Relaxed structures: K4MnCl6

One point defect at a time was put into K4MnCl6: Cl vacancy; Mn vacancy. The perfect cell has 44 atoms. Its lattice was held, and the atoms relaxed.

A neutral Cl vacancy in K4MnCl6 (Im-3m), 44-atom cell, spin-polarized, relaxed in r2SCAN:
{"group": "I4mm", "cell": {"a": 12.56, "c": 17.763}, "sites": [["Cl", "2a", 0, 0, 0.353], ["Cl", "2a", 0, 0, 0.642], ["Cl", "2a", 0, 0, 0.8526], ["Cl", "4b", 0, 0.5, 0.1062], ["Cl", "4b", 0, 0.5, 0.394], ["Cl", "8c", 0.1425, 0.1425, 0.003], ["Cl", "8c", 0.1438, 0.1438, 0.4987], ["Cl", "16e", 0.1438, 0.3559, 0.75], ["K", "8d", 0, 0.2482, 0.8755], ["K", "8d", 0, 0.2497, 0.6247], ["K", "8d", 0, 0.2503, 0.1253], ["K", "8d", 0, 0.2505, 0.3746], ["Mn", "2a", 0, 0, 0.002], ["Mn", "2a", 0, 0, 0.4985], ["Mn", "4b", 0, 0.5, 0.2502]]}

A neutral Cl vacancy in K4MnCl6 (Im-3m), 44-atom cell, spin-polarized, relaxed in PBEsol:
{"group": "I4mm", "cell": {"a": 12.438, "c": 17.59}, "sites": [["Cl", "2a", 0, 0, 0.353], ["Cl", "2a", 0, 0, 0.6414], ["Cl", "2a", 0, 0, 0.8512], ["Cl", "4b", 0, 0.5, 0.1066], ["Cl", "4b", 0, 0.5, 0.3938], ["Cl", "8c", 0.1412, 0.1412, 0.0039], ["Cl", "8c", 0.1435, 0.1435, 0.4986], ["Cl", "16e", 0.1436, 0.3562, 0.7501], ["K", "8d", 0, 0.2482, 0.8753], ["K", "8d", 0, 0.2496, 0.6249], ["K", "8d", 0, 0.2505, 0.3746], ["K", "8d", 0, 0.2514, 0.1255], ["Mn", "2a", 0, 0, 0.4983], ["Mn", "2a", 0, 0, 0.9993], ["Mn", "4b", 0, 0.5, 0.2505]]}

A neutral Cl vacancy in K4MnCl6 (Im-3m), 44-atom cell, spin-polarized, relaxed in r2SCAN+rVV10:
{"group": "I4mm", "cell": {"a": 12.419, "c": 17.563}, "sites": [["Cl", "2a", 0, 0, 0.3516], ["Cl", "2a", 0, 0, 0.6433], ["Cl", "2a", 0, 0, 0.8513], ["Cl", "4b", 0, 0.5, 0.1049], ["Cl", "4b", 0, 0.5, 0.3954], ["Cl", "8c", 0.1439, 0.1439, 0.0026], ["Cl", "8c", 0.1452, 0.1452, 0.4988], ["Cl", "16e", 0.1452, 0.3545, 0.7501], ["K", "8d", 0, 0.2484, 0.8755], ["K", "8d", 0, 0.2494, 0.1257], ["K", "8d", 0, 0.2498, 0.6248], ["K", "8d", 0, 0.2506, 0.3748], ["Mn", "2a", 0, 0, 0.0014], ["Mn", "2a", 0, 0, 0.4986], ["Mn", "4b", 0, 0.5, 0.2502]]}

A neutral Mn vacancy in K4MnCl6 (Im-3m), 44-atom cell, spin-polarized, relaxed in r2SCAN:
{"group": "Fm-3m", "cell": {"a": 17.763}, "sites": [["Cl", "24e", 0, 0, 0.1747], ["Cl", "24e", 0, 0, 0.3658], ["Cl", "48g", 0.1086, 0.25, 0.25], ["K", "32f", 0.1175, 0.1175, 0.1175], ["K", "32f", 0.1272, 0.1272, 0.3728], ["Mn", "4b", 0, 0, 0.5], ["Mn", "8c", 0.25, 0.25, 0.25]]}

A neutral Mn vacancy in K4MnCl6 (Im-3m), 44-atom cell, spin-polarized, relaxed in PBEsol:
{"group": "Fm-3m", "cell": {"a": 17.59}, "sites": [["Cl", "24e", 0, 0, 0.1748], ["Cl", "24e", 0, 0, 0.3656], ["Cl", "48g", 0.1099, 0.25, 0.25], ["K", "32f", 0.1169, 0.1169, 0.1169], ["K", "32f", 0.1269, 0.1269, 0.3731], ["Mn", "4b", 0, 0, 0.5], ["Mn", "8c", 0.25, 0.25, 0.25]]}

A neutral Mn vacancy in K4MnCl6 (Im-3m), 44-atom cell, spin-polarized, relaxed in r2SCAN+rVV10:
{"group": "Fm-3m", "cell": {"a": 17.563}, "sites": [["Cl", "24e", 0, 0, 0.1763], ["Cl", "24e", 0, 0, 0.3655], ["Cl", "48g", 0.107, 0.25, 0.25], ["K", "32f", 0.118, 0.118, 0.118], ["K", "32f", 0.1271, 0.1271, 0.3729], ["Mn", "4b", 0, 0, 0.5], ["Mn", "8c", 0.25, 0.25, 0.25]]}
